Relaxed structures: CrO3

In CrO3, every O atom was replaced by S or Se. Each began in the structure of CrO3, and the atoms and the lattice relaxed within its symmetry.

CrO3 (Ama2), relaxed in PBE+D3(BJ) (GPAW):
{"group": "Ama2", "cell": {"a": 5.747, "b": 8.486, "c": 4.785}, "sites": [["Cr", "4b", 0.25, 0.3997, 0.5075], ["O", "4a", 0, 0, 0.893], ["O", "4b", 0.25, 0.2278, 0.3793], ["O", "4b", 0.25, 0.3858, 0.8362]]}

CrO3 (Ama2), relaxed in PBE+rVV10L (VASP):
{"group": "Ama2", "cell": {"a": 5.762, "b": 8.686, "c": 4.831}, "sites": [["Cr", "4b", 0.25, 0.4027, 0.507], ["O", "4a", 0, 0, 0.8936], ["O", "4b", 0.25, 0.2337, 0.3818], ["O", "4b", 0.25, 0.391, 0.8337]]}

CrO3 (Ama2), relaxed in r2SCAN+rVV10 (VASP):
{"group": "Ama2", "cell": {"a": 5.715, "b": 8.216, "c": 4.669}, "sites": [["Cr", "4b", 0.25, 0.3963, 0.5071], ["O", "4a", 0, 0, 0.8899], ["O", "4b", 0.25, 0.2181, 0.3738], ["O", "4b", 0.25, 0.3795, 0.8452]]}

CrO3 (Ama2), relaxed in LDA (SIESTA):
{"group": "Ama2", "cell": {"a": 5.654, "b": 8.011, "c": 4.524}, "sites": [["Cr", "4b", 0.25, 0.3945, 0.5059], ["O", "4a", 0, 0, 0.8865], ["O", "4b", 0.25, 0.2129, 0.3716], ["O", "4b", 0.25, 0.3784, 0.8519]]}

CrS3 (Ama2), unstable to distortion according to a learned potential, relaxed in PBE+D3(BJ) (GPAW):
{"group": "Ama2", "cell": {"a": 6.574, "b": 9.768, "c": 5.713}, "sites": [["Cr", "4b", 0.25, 0.1097, 0.9847], ["S", "4a", 0, 0, 0.1442], ["S", "4b", 0.25, 0.1223, 0.6362], ["S", "4b", 0.25, 0.3005, 0.1189]]}

CrS3 (Ama2), unstable to distortion according to a learned potential, relaxed in PBE+rVV10L (VASP):
{"group": "Ama2", "cell": {"a": 6.721, "b": 10.08, "c": 5.88}, "sites": [["Cr", "4b", 0.25, 0.1038, 0.986], ["S", "4a", 0, 0, 0.1365], ["S", "4b", 0.25, 0.1123, 0.6476], ["S", "4b", 0.25, 0.289, 0.114]]}

CrS3 (Ama2), unstable to distortion according to a learned potential, relaxed in LDA (SIESTA):
{"group": "Ama2", "cell": {"a": 6.349, "b": 9.488, "c": 5.514}, "sites": [["Cr", "4b", 0.25, 0.1144, 0.9844], ["S", "4a", 0, 0, 0.154], ["S", "4b", 0.25, 0.1278, 0.624], ["S", "4b", 0.25, 0.3113, 0.1216]]}

CrSe3 (Ama2), unstable to distortion according to a learned potential, relaxed in PBE+D3(BJ) (GPAW) (doubtful):
{"group": "Ama2", "cell": {"a": 5.881, "b": 10.344, "c": 6.136}, "sites": [["Cr", "4b", 0.25, 0.131, 0.9752], ["Se", "4a", 0, 0, 0.1576], ["Se", "4b", 0.25, 0.1505, 0.6209], ["Se", "4b", 0.25, 0.3234, 0.1303]]}
